Relaxed structures: Mg2MoInO6

In Mg2MoInO6, one Mg atom in 8 (site 1 of 2) was replaced by Li, Be or Ca. All runs used one cell of 40 atoms, in which the atoms and the lattice relaxed.

Mg2MoInO6 (R3), spin-polarized, relaxed in r2SCAN+D3(BJ)-ATM:
{"group": "R3", "cell": {"a": 5.211, "c": 14.043}, "sites": [["In", "3a", 0, 0, 0.2193], ["Mg", "3a", 0, 0, 0.0065], ["Mg", "3a", 0, 0, 0.505], ["Mo", "3a", 0, 0, 0.7109], ["O", "9b", 0.0115, 0.7168, 0.6139], ["O", "9b", 0.025, 0.3384, 0.7748]]}

Li substituting for Mg (site 1 of 2) in Mg2MoInO6 (R3), 1 in 8, spin-polarized, relaxed in r2SCAN:
{"group": "R3", "cell": {"a": 10.448, "c": 14.051}, "sites": [["In", "3a", 0, 0, 0.2217], ["In", "9b", 0.0072, 0.5021, 0.2176], ["Li", "3a", 0, 0, 0.9773], ["Mg", "3a", 0, 0, 0.4988], ["Mg", "9b", 0.0024, 0.497, 0.5073], ["Mg", "9b", 0.0072, 0.5024, 0.005], ["Mo", "3a", 0, 0, 0.7098], ["Mo", "9b", 0.012, 0.5091, 0.711], ["O", "9b", 0.005, 0.8238, 0.4391], ["O", "9b", 0.0054, 0.3247, 0.4394], ["O", "9b", 0.0146, 0.8421, 0.1136], ["O", "9b", 0.0209, 0.1883, 0.946], ["O", "9b", 0.0217, 0.6867, 0.9472], ["O", "9b", 0.1485, 0.012, 0.6138], ["O", "9b", 0.1612, 0.153, 0.7721], ["O", "9b", 0.1642, 0.4742, 0.9459]]}

Li substituting for Mg (site 1 of 2) in Mg2MoInO6 (R3), 1 in 8, spin-polarized, relaxed in PBEsol:
{"group": "R3", "cell": {"a": 10.452, "c": 14.016}, "sites": [["In", "3a", 0, 0, 0.7893], ["In", "9b", 0.167, 0.3349, 0.1228], ["Li", "3a", 0, 0, 0.019], ["Mg", "3a", 0, 0, 0.5072], ["Mg", "9b", 0.1662, 0.3349, 0.8361], ["Mg", "9b", 0.1681, 0.8316, 0.3371], ["Mo", "3a", 0, 0, 0.2988], ["Mo", "9b", 0.1703, 0.8291, 0.6312], ["O", "9b", 0.0006, 0.8212, 0.57], ["O", "9b", 0.0029, 0.6458, 0.394], ["O", "9b", 0.0079, 0.1475, 0.3954], ["O", "9b", 0.0124, 0.8453, 0.2347], ["O", "9b", 0.0131, 0.3443, 0.2356], ["O", "9b", 0.0208, 0.1919, 0.7292], ["O", "9b", 0.1699, 0.4772, 0.7271], ["O", "9b", 0.1728, 0.1584, 0.8962]]}

Li substituting for Mg (site 1 of 2) in Mg2MoInO6 (R3), 1 in 8, spin-polarized, relaxed in r2SCAN+D3(BJ)-ATM:
{"group": "R3", "cell": {"a": 10.424, "c": 14.016}, "sites": [["In", "3a", 0, 0, 0.2148], ["In", "9b", 0.0068, 0.5019, 0.2107], ["Li", "3a", 0, 0, 0.9722], ["Mg", "3a", 0, 0, 0.492], ["Mg", "9b", 0.0025, 0.4972, 0.5002], ["Mg", "9b", 0.007, 0.5024, 0.9983], ["Mo", "3a", 0, 0, 0.7029], ["Mo", "9b", 0.012, 0.509, 0.7041], ["O", "9b", 0.005, 0.824, 0.4322], ["O", "9b", 0.0055, 0.3251, 0.4325], ["O", "9b", 0.0141, 0.8422, 0.1066], ["O", "9b", 0.021, 0.1878, 0.9391], ["O", "9b", 0.0218, 0.6864, 0.9402], ["O", "9b", 0.1486, 0.0121, 0.6067], ["O", "9b", 0.1618, 0.1534, 0.7652], ["O", "9b", 0.1638, 0.474, 0.939]]}

Li substituting for Mg (site 1 of 2) in Mg2MoInO6 (R3), 1 in 8, spin-polarized, relaxed in HSE06:
{"group": "R3", "cell": {"a": 10.437, "c": 14.044}, "sites": [["In", "3a", 0, 0, 0.2229], ["In", "9b", 0.01, 0.5029, 0.2182], ["Li", "3a", 0, 0, 0.9703], ["Mg", "3a", 0, 0, 0.498], ["Mg", "9b", 0.0023, 0.4955, 0.5079], ["Mg", "9b", 0.0087, 0.5031, 0.0046], ["Mo", "3a", 0, 0, 0.7106], ["Mo", "9b", 0.013, 0.51, 0.7111], ["O", "9b", 0, 0.6455, 0.6141], ["O", "9b", 0.0051, 0.823, 0.4392], ["O", "9b", 0.0057, 0.3236, 0.4398], ["O", "9b", 0.0163, 0.8421, 0.1139], ["O", "9b", 0.0194, 0.1889, 0.9461], ["O", "9b", 0.1481, 0.0133, 0.6143], ["O", "9b", 0.1577, 0.1513, 0.7713], ["O", "9b", 0.1655, 0.4742, 0.9462]]}

Li substituting for Mg (site 1 of 2) in Mg2MoInO6 (R3), 1 in 8, spin-polarized, relaxed in PBE0-1/3:
{"group": "R3", "cell": {"a": 10.398, "c": 13.991}, "sites": [["In", "3a", 0, 0, 0.2158], ["In", "9b", 0.0101, 0.5029, 0.2112], ["Li", "3a", 0, 0, 0.9639], ["Mg", "3a", 0, 0, 0.491], ["Mg", "9b", 0.0023, 0.4954, 0.5009], ["Mg", "9b", 0.0087, 0.5031, 0.9976], ["Mo", "3a", 0, 0, 0.7039], ["Mo", "9b", 0.0132, 0.5101, 0.7042], ["O", "9b", 0.0002, 0.6457, 0.6071], ["O", "9b", 0.0052, 0.8228, 0.4324], ["O", "9b", 0.0059, 0.3235, 0.4331], ["O", "9b", 0.0163, 0.8425, 0.1069], ["O", "9b", 0.0191, 0.1888, 0.9392], ["O", "9b", 0.1479, 0.0132, 0.6075], ["O", "9b", 0.1577, 0.1511, 0.7644], ["O", "9b", 0.1657, 0.4743, 0.9394]]}

Be substituting for Mg (site 1 of 2) in Mg2MoInO6 (R3), 1 in 8, spin-polarized, relaxed in r2SCAN:
{"group": "R3", "cell": {"a": 10.35, "c": 14.19}, "sites": [["Be", "3a", 0, 0, 0.0516], ["In", "3a", 0, 0, 0.7757], ["In", "9b", 0.1647, 0.3341, 0.1173], ["Mg", "3a", 0, 0, 0.498], ["Mg", "9b", 0.1641, 0.3357, 0.3258], ["Mg", "9b", 0.1673, 0.3383, 0.8265], ["Mo", "3a", 0, 0, 0.2934], ["Mo", "9b", 0.1645, 0.8198, 0.6207], ["O", "9b", 0.0028, 0.6491, 0.3841], ["O", "9b", 0.0066, 0.1487, 0.3877], ["O", "9b", 0.0112, 0.3408, 0.2268], ["O", "9b", 0.012, 0.8443, 0.2263], ["O", "9b", 0.0257, 0.2005, 0.7204], ["O", "9b", 0.1584, 0.6705, 0.2279], ["O", "9b", 0.1623, 0.0191, 0.0545], ["O", "9b", 0.173, 0.1565, 0.8818]]}

Be substituting for Mg (site 1 of 2) in Mg2MoInO6 (R3), 1 in 8, spin-polarized, relaxed in PBEsol:
{"group": "R3", "cell": {"a": 10.371, "c": 14.128}, "sites": [["Be", "3a", 0, 0, 0.9518], ["In", "3a", 0, 0, 0.2186], ["In", "9b", 0.1647, 0.3338, 0.5517], ["Mg", "3a", 0, 0, 0.5027], ["Mg", "9b", 0.003, 0.4994, 0.0067], ["Mg", "9b", 0.0047, 0.5021, 0.5064], ["Mo", "3a", 0, 0, 0.7074], ["Mo", "9b", 0.0075, 0.5087, 0.7125], ["O", "9b", 0.002, 0.3248, 0.4393], ["O", "9b", 0.0027, 0.8237, 0.4395], ["O", "9b", 0.0141, 0.8397, 0.1162], ["O", "9b", 0.0212, 0.1633, 0.9468], ["O", "9b", 0.0216, 0.686, 0.9495], ["O", "9b", 0.1489, 0.0072, 0.6126], ["O", "9b", 0.1588, 0.4665, 0.9461], ["O", "9b", 0.1679, 0.1547, 0.773]]}

Be substituting for Mg (site 1 of 2) in Mg2MoInO6 (R3), 1 in 8, spin-polarized, relaxed in r2SCAN+D3(BJ)-ATM:
{"group": "R3", "cell": {"a": 10.329, "c": 14.155}, "sites": [["Be", "3a", 0, 0, 0.0594], ["In", "3a", 0, 0, 0.7839], ["In", "9b", 0.1647, 0.3342, 0.1254], ["Mg", "3a", 0, 0, 0.5061], ["Mg", "9b", 0.1642, 0.3357, 0.3338], ["Mg", "9b", 0.1674, 0.3383, 0.8346], ["Mo", "3a", 0, 0, 0.3015], ["Mo", "9b", 0.1647, 0.8199, 0.6288], ["O", "9b", 0.0031, 0.6493, 0.3924], ["O", "9b", 0.007, 0.1489, 0.396], ["O", "9b", 0.011, 0.3405, 0.2349], ["O", "9b", 0.0119, 0.8439, 0.2343], ["O", "9b", 0.0255, 0.2006, 0.7286], ["O", "9b", 0.1587, 0.6706, 0.236], ["O", "9b", 0.1623, 0.0191, 0.0625], ["O", "9b", 0.1726, 0.1564, 0.89]]}

Be substituting for Mg (site 1 of 2) in Mg2MoInO6 (R3), 1 in 8, spin-polarized, relaxed in PBE0-1/3:
{"group": "R3", "cell": {"a": 10.292, "c": 14.12}, "sites": [["Be", "3a", 0, 0, 0.9476], ["In", "3a", 0, 0, 0.2266], ["In", "9b", 0.0009, 0.4987, 0.2155], ["Mg", "3a", 0, 0, 0.5014], ["Mg", "9b", 0.0022, 0.4969, 0.0072], ["Mg", "9b", 0.0054, 0.4999, 0.5064], ["Mo", "3a", 0, 0, 0.7063], ["Mo", "9b", 0.0127, 0.5148, 0.7126], ["O", "9b", 0.0027, 0.8236, 0.4386], ["O", "9b", 0.0035, 0.3243, 0.4399], ["O", "9b", 0.0183, 0.8451, 0.1177], ["O", "9b", 0.0184, 0.1626, 0.9458], ["O", "9b", 0.0206, 0.6849, 0.9495], ["O", "9b", 0.1475, 0.0048, 0.6127], ["O", "9b", 0.1592, 0.466, 0.9462], ["O", "9b", 0.1669, 0.1545, 0.7743]]}

Ca substituting for Mg (site 1 of 2) in Mg2MoInO6 (R3), 1 in 8, spin-polarized, relaxed in r2SCAN:
{"group": "R3", "cell": {"a": 10.57, "c": 14.046}, "sites": [["Ca", "3a", 0, 0, 0.0061], ["In", "3a", 0, 0, 0.7836], ["In", "9b", 0.1689, 0.8296, 0.1163], ["Mg", "3a", 0, 0, 0.4951], ["Mg", "9b", 0.0026, 0.4999, 0.4973], ["Mg", "9b", 0.1663, 0.833, 0.3298], ["Mo", "3a", 0, 0, 0.2887], ["Mo", "9b", 0.0059, 0.5018, 0.2903], ["O", "9b", 0.0031, 0.6464, 0.387], ["O", "9b", 0.007, 0.1463, 0.3864], ["O", "9b", 0.0117, 0.8453, 0.2233], ["O", "9b", 0.0159, 0.3432, 0.2267], ["O", "9b", 0.0168, 0.1847, 0.7192], ["O", "9b", 0.1526, 0.4595, 0.7218], ["O", "9b", 0.157, 0.6687, 0.2262], ["O", "9b", 0.1738, 0.1559, 0.8907]]}

Ca substituting for Mg (site 1 of 2) in Mg2MoInO6 (R3), 1 in 8, spin-polarized, relaxed in PBEsol:
{"group": "R3", "cell": {"a": 10.585, "c": 13.995}, "sites": [["Ca", "3a", 0, 0, 0.0053], ["In", "3a", 0, 0, 0.7818], ["In", "9b", 0.1687, 0.8287, 0.115], ["Mg", "3a", 0, 0, 0.4959], ["Mg", "9b", 0.0021, 0.4999, 0.4971], ["Mg", "9b", 0.1665, 0.8324, 0.3296], ["Mo", "3a", 0, 0, 0.2886], ["Mo", "9b", 0.0049, 0.5011, 0.2901], ["O", "9b", 0.0041, 0.6456, 0.3866], ["O", "9b", 0.0078, 0.1463, 0.3858], ["O", "9b", 0.0121, 0.8457, 0.2245], ["O", "9b", 0.0158, 0.3459, 0.2266], ["O", "9b", 0.0181, 0.1862, 0.7196], ["O", "9b", 0.1542, 0.4613, 0.7221], ["O", "9b", 0.1581, 0.6694, 0.227], ["O", "9b", 0.1744, 0.1565, 0.8916]]}

Ca substituting for Mg (site 1 of 2) in Mg2MoInO6 (R3), 1 in 8, spin-polarized, relaxed in PBE0-1/3:
{"group": "R3", "cell": {"a": 10.518, "c": 13.977}, "sites": [["Ca", "3a", 0, 0, 0.9961], ["In", "3a", 0, 0, 0.214], ["In", "9b", 0.002, 0.4997, 0.2174], ["Mg", "3a", 0, 0, 0.5065], ["Mg", "9b", 0.1672, 0.3356, 0.334], ["Mg", "9b", 0.1691, 0.3395, 0.8359], ["Mo", "3a", 0, 0, 0.7119], ["Mo", "9b", 0.1704, 0.3426, 0.0431], ["O", "9b", 0.0073, 0.3229, 0.4401], ["O", "9b", 0.0181, 0.846, 0.1096], ["O", "9b", 0.02, 0.6865, 0.9467], ["O", "9b", 0.0302, 0.2096, 0.946], ["O", "9b", 0.1436, 0.0032, 0.613], ["O", "9b", 0.156, 0.669, 0.107], ["O", "9b", 0.1652, 0.1525, 0.7769], ["O", "9b", 0.1661, 0.484, 0.9481]]}
